BaSr3Cr4O12 (P1)

The starting structure is that of Sr3CaFe4O12 (P4/mmm), with Fe replaced by Cr, Ca replaced by Sr, and the Sr on one of its sites replaced by Ba.

VASP relaxed the atoms and the lattice in PBE+U, with PBE PAW potentials (O, Cr_pv, Sr_sv, Ba_sv_GW), a 520 eV cutoff, Gaussian smearing of 0.05 eV, U = 3.7 eV on Cr d and 4×4×3 k-points along the computed cell's own vectors. r2SCAN was run once at that geometry, with no U, from the same starting spins. Its potential for Cr has the 3p shell in the core. The spins are collinear and spin–orbit coupling is left out, so no moment has an orbital part. An atom's moment is the part within a sphere round it, so the atoms' moments needn't add up to the cell's. In a test, such moments on V to Ni lay typically 0.2 to 0.4 μB from measured ordered moments. In a test, a search of spin orders like the one below ended with antiparallel spins for three in four known antiferromagnets, and with parallel ones for seven in eight ferromagnets.

Computing times, on virtual CPUs of a shared Intel Xeon server
Method | k-points | Work | Runs | Total CPU time
PBE+U (VASP) | 4×4×3 | 1 cell of 20 atoms, relaxed | 31 | 24 h
r2SCAN (VASP) | 4×4×3 | 1 cell of 20 atoms, fixed geometry | 1 | 1.9 h
A total includes any relaxation, mostly from another method's geometry, and further runs for band edges, spin states, other properties or references, whose cells and meshes can differ.

The relaxed crystal lies within 0.1 Å of the higher symmetry P-4m2. In a test of crystals so near a higher symmetry, about one in twenty had stopped over 1 meV per atom short of its minimum. The PBE+U formation energy is against the pure elements, each relaxed by the same method but with no U on Cr. It includes the fitted corrections of Wang et al. (2021) that the Materials Project uses: −0.687 eV for each O and −1.999 eV for each Cr. In a test on known compounds, such values lay typically 0.05 eV per atom from measured enthalpies, and over 0.18 in one case of ten. It doesn't show whether the crystal is stable against other compounds.

The crystal is triclinic (P1). Its 20-atom cell in POSCAR format:
BaSr3Cr4O12
1.0
5.5081 0.0004 0.0011
0.0004 5.5081 -0.0019
0.0016 -0.0026 7.8459
O Cr Sr Ba
12 4 3 1
Direct
0.7514 0.249 0.7447
0.25 0.7492 0.7458
0.7467 0.2403 0.2546
0.2539 0.7575 0.2523
0.4963 0.0023 0.9916
0.0022 0.4923 0.0065
0.5058 0.9923 0.5049
0.9971 0.5049 0.4931
0.7604 0.7461 0.75
0.2423 0.2526 0.7394
0.7513 0.7503 0.2482
0.2505 0.248 0.2571
0.4996 0.998 0.7469
0.9996 0.4979 0.7465
0.4998 0.9987 0.2515
0.9997 0.4985 0.2511
0.9998 0.9982 0.499
0.9996 0.9979 0.999
0.4999 0.4987 0.4989
0.5001 0.4986 0.999

Spin moments in μB, in the same order of atoms:
PBE+U: −0.05 −0.05 −0.03 −0.03 −0.04 −0.04 −0.02 −0.02 −0.03 −0.03 −0.05 −0.05 2.08 2.06 2.06 2.08 0.00 0.00 0.00 −0.01
r2SCAN: −0.04 −0.03 −0.01 −0.01 −0.02 −0.02 0.00 0.00 −0.01 −0.01 −0.03 −0.03 2.00 2.00 2.00 2.00 0.00 0.00 0.00 −0.01

Property | Method and value
Net spin moment of the 20-atom cell | PBE+U gives 8.00 μB, r2SCAN gives 8.00 μB
Formation energy | PBE+U gives −2.566 eV/atom
Volume | PBE+U gives 11.90 Å³ per atom

In PBE+U the state given has parallel spins, and a gap at the computed k-points. Its spins started with sizes of 4 μB on Cr. The crystal was first relaxed from a start with parallel spins, and two other patterns of signs were then tried at that geometry. The first state was taken further. The nearest other had antiparallel spins that cancel, and lay 14 meV per atom of Cr above it. An order that wasn't tried may lie lower. While the symmetry was kept, the lowest of these states had partly filled d levels and no gap. So it was relaxed again with no symmetry, which lets the d orbitals fill otherwise. That lowered it by 28 meV per atom, and gave the structure and values here. The orders weren't compared again. Any distortions of under 0.02 Å were then averaged out. The crystal started in the space group P4/mmm and ended in P1. That change may belong to this one state at 0 K, and need not be seen in a sample.